Tetragonal HfZr2N4 from first principles

This crystal was derived from Si3N4 (I-43d) by replacing Si by Ge, then replacing Ge by Hf, then replacing 66.7% of the Hf by Zr in an ordered pattern.

Our DFT code relaxed the cell in PBEsol, with our DFT code's soft PAW datasets, plane waves to 420 eV, Gaussian smearing of 0.02 eV. That geometry also served for the hybrid HSE06@PBE (GPAW). A copy was also relaxed with the machine-learned potential PET-OMat-S.

Computing times, on virtual CPUs of a shared Intel Xeon (Granite Rapids) server
Method | k-points | One run
PBEsol (our DFT code) | 5×5×5 | 78 s on 1 CPU
r2SCAN (our DFT code) | 5×5×5 | 57 s on 1 CPU
HSE06@PBE (GPAW) | 3×3×3 | not given
PET-OMat-S | n/a | under 1 s on 1 CPU
One run is the wall time to compute the 14-atom cell from scratch, at fixed geometry with those k-points, plus any analysis of its bands, orbitals and charges, which differs between methods.

Property | PBEsol | HSE06@PBE | PET-OMat-S
Band gap (eV) | 1.44 | 2.71 | n/a
Formation energy (eV/atom) | −1.440 | n/a | −1.500
Volume per atom (Å³) | 15.42 | n/a | 15.82
Mean static permittivity | 17.2 | n/a | n/a

In PBEsol the gap is indirect; the valence edge is mainly N p; the conduction edge is mainly Zr d and Hf d.

At 0 K, PBEsol finds almost no stiffness against one strain, though r2SCAN in our DFT code finds no imaginary vibration at the zone centre.

The crystal is tetragonal (I-42d). Its primitive cell in extended XYZ format, in Å:
14
Lattice="-3.8022 3.7321 3.8022 3.8022 -3.7321 3.8022 3.8022 3.7321 -3.8022" pbc="T T T"
N 2.044 -1.694 5.514
N 3.613 3.904 0.143
N 3.613 3.56 3.66
N 0.189 3.56 3.945
N 1.758 1.694 1.712
N 2.044 1.694 -1.712
N 0.189 3.904 -0.143
N 1.758 -1.694 2.091
Hf 1.901 2.799 0
Hf 5.703 0.933 0
Zr 0 1.866 2.793
Zr 0 5.598 1.01
Zr 2.911 0 1.901
Zr 0.892 0 5.703